Relaxed structures: LaPt2

In LaPt2, every Pt atom was replaced by Ni, Ru or Ir. Each began in the structure of LaPt2, and the atoms and the lattice relaxed within its symmetry.

LaIr2 (Fd-3m), held on the lattice of LaPt2, relaxed in PBEsol (VASP):
{"group": "Fd-3m", "origin": 2, "cell": {"a": 7.745}, "sites": [["Ir", "16c", 0, 0, 0], ["La", "8b", 0.125, 0.125, 0.625]]}

LaIr2 (Fd-3m), held on the lattice of LaPt2, relaxed in PBE (GPAW):
{"group": "Fd-3m", "origin": 2, "cell": {"a": 7.867}, "sites": [["Ir", "16c", 0, 0, 0], ["La", "8b", 0.125, 0.125, 0.625]]}
